Relaxed structures: Sc3AlN4

In Sc3AlN4, every Sc atom was replaced by Y or In. Each began in the structure of Sc3AlN4, and the atoms and the lattice relaxed within its symmetry.

Y3AlN4 (R-3m), held on the lattice of Sc3AlN4, relaxed in r2SCAN (VASP):
{"group": "R-3m", "cell": {"a": 3.117, "c": 30.415}, "sites": [["Al", "3b", 0, 0, 0.5], ["N", "6c", 0, 0, 0.1339], ["N", "6c", 0, 0, 0.3781], ["Y", "3a", 0, 0, 0], ["Y", "6c", 0, 0, 0.2436]]}
